Relaxed structures: In4PAs3

The P and As atoms of In4PAs3 were arranged in different patterns on the sites that they share. All patterns used one cell of 16 atoms with 8 of these sites, and the atoms and the lattice relaxed.

In4PAs3 (Fmm2), relaxed in LDA (GPAW):
{"group": "Fmm2", "cell": {"a": 8.44, "b": 8.446, "c": 11.91}, "sites": [["As", "4a", 0, 0, 0.1253], ["As", "8b", 0.25, 0.25, 0.3753], ["In", "8c", 0, 0.2445, 0.5023], ["In", "8d", 0.2445, 0, 0.7483], ["P", "4a", 0, 0, 0.6253]]}

In4PAs3 (Amm2), relaxed in LDA (GPAW):
{"group": "Amm2", "cell": {"a": 4.22, "b": 8.443, "c": 11.918}, "sites": [["As", "2a", 0, 0, 0.3742], ["As", "4e", 0.5, 0.2492, 0.1247], ["In", "2b", 0.5, 0, 0.5001], ["In", "2b", 0.5, 0, 0.9954], ["In", "4d", 0, 0.2452, 0.7518], ["P", "2a", 0, 0, 0.875]]}
